Relaxed structures: HfZrO4

Biaxial strain was applied to HfZrO4 in the (001) plane. Positive strain is tensile. The atoms and the rest of the lattice relaxed, so that the only stress is the imposed one.

HfZrO4 (P-4m2), +1.5% biaxial strain in the (001) plane, relaxed in PBEsol (VASP):
{"group": "P-4m2", "cell": {"a": 3.623, "c": 5.124}, "sites": [["Hf", "1a", 0, 0, 0], ["O", "2g", 0, 0.5, 0.1979], ["O", "2g", 0, 0.5, 0.7021], ["Zr", "1c", 0.5, 0.5, 0.5]]}

HfZrO4 (P-4m2), +3% biaxial strain in the (001) plane, relaxed in PBEsol (VASP):
{"group": "P-4m2", "cell": {"a": 3.676, "c": 5.1}, "sites": [["Hf", "1a", 0, 0, 0], ["O", "2g", 0, 0.5, 0.195], ["O", "2g", 0, 0.5, 0.699], ["Zr", "1c", 0.5, 0.5, 0.5]]}

HfZrO4 (P-4m2), +4.5% biaxial strain in the (001) plane, relaxed in PBEsol (VASP):
{"group": "P-4m2", "cell": {"a": 3.73, "c": 5.08}, "sites": [["Hf", "1a", 0, 0, 0], ["O", "2g", 0, 0.5, 0.1917], ["O", "2g", 0, 0.5, 0.6956], ["Zr", "1c", 0.5, 0.5, 0.5]]}

HfZrO4 (P-4m2), +4.5% biaxial strain in the (001) plane, other dimensions held, relaxed in PBEsol (VASP):
{"group": "P-4m2", "cell": {"a": 3.73, "c": 5.154}, "sites": [["Hf", "1a", 0, 0, 0], ["O", "2g", 0, 0.5, 0.1872], ["O", "2g", 0, 0.5, 0.6912], ["Zr", "1c", 0.5, 0.5, 0.5]]}
